Relaxed structures: HfVNiSi2

Films of HfVNiSi2 with (100) faces were cut to different thicknesses. Each has the bulk's composition, and bare surfaces. The in-plane lattice was held at the bulk's, and all atoms relaxed.

The (100) surface of HfVNiSi2 (I-4m2), 3.7 Å film, relaxed in PBEsol (VASP):
10
Lattice="3.7372 0 0 0 10.2126 0 0 0 14.8686" pbc="T T F"
Si 1.869 9.251 5.834
V 0 7.713 6.068
Si 1.869 1.345 6.734
Hf 1.869 4.71 7.215
Ni 0 2.512 7.283
Ni 1.869 7.618 7.585
Hf 0 9.816 7.654
Si 0 6.451 8.134
V 1.869 2.607 8.801
Si 0 4.145 9.035

The (100) surface of HfVNiSi2 (I-4m2), 5.6 Å film, relaxed in PBEsol (VASP):
15
Lattice="3.7372 0 0 0 10.2126 0 0 0 16.7373" pbc="T T F"
V 0 7.504 6.232
Si 1.869 1.123 6.46
Si 1.869 9.015 6.451
Ni 0 2.427 6.782
Hf 1.869 5.302 6.783
V 1.869 2.554 8.369
Si 0 4.092 8.369
Si 0 6.485 8.369
Ni 1.869 7.746 8.369
Hf 0 10.082 8.369
Ni 0 2.427 9.956
Hf 1.869 5.302 9.954
Si 1.869 1.123 10.277
Si 1.869 9.015 10.286
V 0 7.504 10.506

The (100) surface of HfVNiSi2 (I-4m2), 7.5 Å film, relaxed in PBEsol (VASP):
20
Lattice="3.7372 0 0 0 10.2126 0 0 0 18.6059" pbc="T T F"
Si 1.869 1.071 6.342
V 0 7.468 6.337
Si 1.869 8.976 6.464
Ni 0 2.424 6.704
Hf 1.869 5.303 6.845
V 1.869 2.599 8.151
Hf 0 10.174 8.315
Si 0 4.055 8.441
Ni 1.869 7.705 8.418
Si 0 6.396 8.492
Si 1.869 1.29 10.114
Ni 0 2.598 10.187
Si 1.869 9.161 10.165
Hf 1.869 5.067 10.291
V 0 7.705 10.455
Hf 0 0.197 11.761
Ni 1.869 7.53 11.902
Si 0 3.869 12.142
V 1.869 2.362 12.269
Si 0 6.177 12.264
